Relaxed structures: ZrSiO4

Films of ZrSiO4 with (001) faces were cut to different thicknesses. Each has the bulk's composition, and bare surfaces. The in-plane lattice was held at the bulk's, and all atoms relaxed.

The (001) surface of ZrSiO4 (I41/a), 13.3 Å film, relaxed in PBE (Quantum ESPRESSO):
30
Lattice="4.7697 0 0 0 4.7697 0 0 0 25.2611" pbc="T T F"
O 3.337 1.162 6.458
O 1.433 3.608 6.458
Si 2.385 0 7.179
Zr 0 2.385 7.367
O 1.2 0.823 8.057
O 3.57 3.947 8.057
O 3.637 1.61 9.179
O 1.133 3.159 9.179
Zr 0 0 9.967
Si 2.385 2.385 9.962
O 1.621 1.145 10.776
O 3.148 3.624 10.776
O 4.01 1.145 11.819
O 0.76 3.625 11.819
Zr 2.385 0 12.631
Si 0 2.385 12.631
O 1.24 1.625 13.442
O 3.529 3.145 13.442
O 3.53 0.764 14.485
O 1.239 4.006 14.485
Si 0 0 15.299
Zr 2.385 2.385 15.294
O 0.774 1.252 16.082
O 3.995 3.518 16.082
O 3.208 1.185 17.204
O 1.562 3.585 17.204
Zr 0 2.385 17.894
Si 2.385 0 18.082
O 1.223 0.952 18.803
O 3.547 3.818 18.803
